Relaxed structures: Mg2AlNbO6

In Mg2AlNbO6, one Mg atom in 8 (site 2 of 2) was replaced by Na, Fe or Cu. All runs used one cell of 40 atoms, in which the atoms and the lattice relaxed.

Na substituting for Mg (site 2 of 2) in Mg2AlNbO6 (R3), 1 in 8, spin-polarized, relaxed in PBE (VASP):
{"group": "R3", "cell": {"a": 10.219, "c": 14.136}, "sites": [["Al", "3a", 0, 0, 0.1481], ["Al", "9b", 0.0015, 0.4967, 0.1476], ["Mg", "3a", 0, 0, 0.3586], ["Mg", "9b", 0.0003, 0.5013, 0.3579], ["Mg", "9b", 0.0004, 0.498, 0.6465], ["Na", "3a", 0, 0, 0.6372], ["Nb", "3a", 0, 0, 0.8503], ["Nb", "9b", 0.0022, 0.5026, 0.8528], ["O", "9b", 0.0044, 0.1506, 0.2437], ["O", "9b", 0.0089, 0.6555, 0.2481], ["O", "9b", 0.0158, 0.2043, 0.5741], ["O", "9b", 0.0186, 0.3455, 0.0837], ["O", "9b", 0.0217, 0.8485, 0.0871], ["O", "9b", 0.1543, 0.6731, 0.0893], ["O", "9b", 0.1661, 0.1537, 0.7591], ["O", "9b", 0.1748, 0.4904, 0.5787]]}

Fe substituting for Mg (site 2 of 2) in Mg2AlNbO6 (R3), 1 in 8, spin-polarized, relaxed in PBE (VASP):
{"group": "R3", "cell": {"a": 10.187, "c": 13.992}, "sites": [["Al", "3a", 0, 0, 0.1477], ["Al", "9b", 0.0002, 0.4991, 0.1472], ["Fe", "3a", 0, 0, 0.643], ["Mg", "3a", 0, 0, 0.3594], ["Mg", "9b", 0, 0.4992, 0.6465], ["Mg", "9b", 0.0002, 0.5002, 0.3592], ["Nb", "3a", 0, 0, 0.8524], ["Nb", "9b", 0.0005, 0.5017, 0.8529], ["O", "9b", 0.0045, 0.6518, 0.2448], ["O", "9b", 0.0063, 0.1525, 0.2448], ["O", "9b", 0.0155, 0.1896, 0.5775], ["O", "9b", 0.0205, 0.3471, 0.0867], ["O", "9b", 0.0206, 0.8476, 0.0872], ["O", "9b", 0.1526, 0.6729, 0.0874], ["O", "9b", 0.1611, 0.1471, 0.7538], ["O", "9b", 0.1728, 0.4864, 0.5778]]}

Cu substituting for Mg (site 2 of 2) in Mg2AlNbO6 (R3), 1 in 8, spin-polarized, relaxed in PBE (VASP):
{"group": "R3", "cell": {"a": 10.181, "c": 13.985}, "sites": [["Al", "3a", 0, 0, 0.147], ["Al", "9b", 0.0014, 0.5, 0.1473], ["Cu", "3a", 0, 0, 0.6468], ["Mg", "3a", 0, 0, 0.3596], ["Mg", "9b", 0.0002, 0.4998, 0.6465], ["Mg", "9b", 0.0011, 0.5001, 0.3587], ["Nb", "3a", 0, 0, 0.852], ["Nb", "9b", 0.0004, 0.5012, 0.8529], ["O", "9b", 0.005, 0.6517, 0.2444], ["O", "9b", 0.006, 0.1524, 0.2445], ["O", "9b", 0.0143, 0.1884, 0.5778], ["O", "9b", 0.0204, 0.8473, 0.0868], ["O", "9b", 0.0207, 0.3475, 0.0867], ["O", "9b", 0.1527, 0.6732, 0.0869], ["O", "9b", 0.1617, 0.1487, 0.7545], ["O", "9b", 0.1728, 0.4863, 0.5777]]}
